Relaxed structures: Zn2SiO4

In Zn2SiO4, one Si atom in 4 was replaced by B or Ga. All runs used one cell of 28 atoms, in which the atoms and the lattice relaxed.

B substituting for Si in Zn2SiO4 (I-42d), 1 in 4, spin-polarized, relaxed in PBE (VASP):
{"group": "P-4", "cell": {"a": 7.067, "c": 6.427}, "sites": [["B", "1b", 0, 0, 0.5], ["O", "4h", 0.0132, 0.6925, 0.8994], ["O", "4h", 0.015, 0.8269, 0.3678], ["O", "4h", 0.1909, 0.4867, 0.6072], ["O", "4h", 0.3064, 0.4854, 0.1451], ["Si", "1c", 0.5, 0.5, 0], ["Si", "2g", 0, 0.5, 0.755], ["Zn", "4h", 0.1556, 0.2465, 0.1386], ["Zn", "4h", 0.2447, 0.6672, 0.3761]]}

Ga substituting for Si in Zn2SiO4 (I-42d), 1 in 4, spin-polarized, relaxed in PBE (VASP):
{"group": "P-4", "cell": {"a": 7.144, "c": 6.641}, "sites": [["Ga", "1b", 0, 0, 0.5], ["O", "4h", 0.0168, 0.7863, 0.3409], ["O", "4h", 0.0178, 0.6911, 0.8849], ["O", "4h", 0.1926, 0.4801, 0.6057], ["O", "4h", 0.3106, 0.4806, 0.1408], ["Si", "1c", 0.5, 0.5, 0], ["Si", "2g", 0, 0.5, 0.7441], ["Zn", "4h", 0.154, 0.2524, 0.1167], ["Zn", "4h", 0.2497, 0.6482, 0.3716]]}
